Relaxed structures: In2AlSb3

Films of In2AlSb3 with (100) faces were cut to different thicknesses. Each has the bulk's composition, and bare surfaces. Indices refer to the conventional cell of the ordered crystal (I-4m2). On the cubic axes of the simpler crystal in which Al and In aren't told apart, (100) is of the type {110}. The in-plane lattice was held at the bulk's, and all atoms relaxed.

The (100) surface of In2AlSb3 (I-4m2), 4.6 Å film, relaxed in PBE (VASP):
12
Lattice="4.5957 0 0 0 19.4795 0 0 0 15.2976" pbc="T T F"
Sb 0 7.915 5.954
Sb 0 14.518 6.121
Sb 0 1.171 6.518
In 2.298 6.801 7.207
In 2.298 13.24 7.201
Al 2.298 0.184 7.619
Al 0 9.924 7.679
In 0 3.5 8.097
In 0 16.541 8.09
Sb 2.298 10.91 8.779
Sb 2.298 4.779 9.176
Sb 2.298 17.654 9.343

The (100) surface of In2AlSb3 (I-4m2), 6.9 Å film, relaxed in PBE (VASP):
18
Lattice="4.5957 0 0 0 19.4795 0 0 0 17.5951" pbc="T T F"
Sb 0 1.477 6.218
Sb 0 14.681 6.172
Sb 0 8.329 6.305
In 2.298 13.194 6.921
Al 2.298 0.233 7.003
In 2.298 6.808 6.974
In 0 2.823 8.798
Sb 2.298 4.589 8.798
Al 0 9.457 8.798
Sb 2.298 11.014 8.798
In 0 15.931 8.798
Sb 2.298 17.708 8.798
Al 2.298 0.233 10.592
In 2.298 6.808 10.621
In 2.298 13.194 10.674
Sb 0 8.329 11.291
Sb 0 1.477 11.377
Sb 0 14.681 11.423

The (100) surface of In2AlSb3 (I-4m2), 9.2 Å film, relaxed in PBE (VASP):
24
Lattice="4.5957 0 0 0 19.4795 0 0 0 19.8927" pbc="T T F"
Sb 0 1.395 6.19
Sb 0 8.333 6.227
Sb 0 14.724 6.172
Al 2.298 0.258 7.13
In 2.298 6.899 7.068
In 2.298 13.307 7.06
In 0 2.957 8.615
Al 0 9.591 8.621
In 0 16.098 8.7
Sb 2.298 4.669 8.819
Sb 2.298 11.092 8.844
Sb 2.298 17.814 8.993
Sb 0 8.074 10.9
Sb 0 1.352 11.049
Sb 0 14.409 11.073
In 2.298 6.358 11.193
In 2.298 12.697 11.277
Al 2.298 19.33 11.272
In 0 3.568 12.832
Al 0 9.998 12.763
In 0 16.639 12.824
Sb 2.298 4.984 13.721
Sb 2.298 11.135 13.702
Sb 2.298 18.073 13.666
